Relaxed structures: GaS

Hydrostatic pressure was applied to GaS. The atoms and the lattice relaxed at each pressure.

GaS (P63/mmc), at 1 GPa, relaxed in HSE06+D3 (VASP):
{"group": "P6_3/mmc", "cell": {"a": 3.568, "c": 15.383}, "sites": [["Ga", "4e", 0, 0, 0.1705], ["S", "4f", "1/3", "2/3", 0.1012]]}

GaS (P63/mmc), at 1 GPa, relaxed in rev-vdW-DF2 (VASP):
{"group": "P6_3/mmc", "cell": {"a": 3.588, "c": 15.071}, "sites": [["Ga", "4e", 0, 0, 0.169], ["S", "4f", "1/3", "2/3", 0.0966]]}

GaS (P63/mmc), at 1 GPa, relaxed in r2SCAN+D3(BJ) (VASP):
{"group": "P6_3/mmc", "cell": {"a": 3.563, "c": 15.118}, "sites": [["Ga", "4e", 0, 0, 0.1698], ["S", "4f", "1/3", "2/3", 0.099]]}

GaS (P63/mmc), at 2 GPa, relaxed in HSE06+D3 (VASP):
{"group": "P6_3/mmc", "cell": {"a": 3.554, "c": 15.102}, "sites": [["Ga", "4e", 0, 0, 0.1693], ["S", "4f", "1/3", "2/3", 0.0986]]}

GaS (P63/mmc), at 2 GPa, relaxed in rev-vdW-DF2 (VASP):
{"group": "P6_3/mmc", "cell": {"a": 3.573, "c": 14.845}, "sites": [["Ga", "4e", 0, 0, 0.1681], ["S", "4f", "1/3", "2/3", 0.0946]]}

GaS (P63/mmc), at 2 GPa, relaxed in r2SCAN+D3(BJ) (VASP):
{"group": "P6_3/mmc", "cell": {"a": 3.548, "c": 14.917}, "sites": [["Ga", "4e", 0, 0, 0.169], ["S", "4f", "1/3", "2/3", 0.0972]]}

GaS (P63/mmc), at 4 GPa, relaxed in HSE06+D3 (VASP):
{"group": "P6_3/mmc", "cell": {"a": 3.526, "c": 14.729}, "sites": [["Ga", "4e", 0, 0, 0.1678], ["S", "4f", "1/3", "2/3", 0.0951]]}

GaS (P63/mmc), at 4 GPa, relaxed in rev-vdW-DF2 (VASP):
{"group": "P6_3/mmc", "cell": {"a": 3.544, "c": 14.527}, "sites": [["Ga", "4e", 0, 0, 0.1669], ["S", "4f", "1/3", "2/3", 0.0916]]}

GaS (P63/mmc), at 4 GPa, relaxed in r2SCAN+D3(BJ) (VASP):
{"group": "P6_3/mmc", "cell": {"a": 3.523, "c": 14.562}, "sites": [["Ga", "4e", 0, 0, 0.1676], ["S", "4f", "1/3", "2/3", 0.094]]}
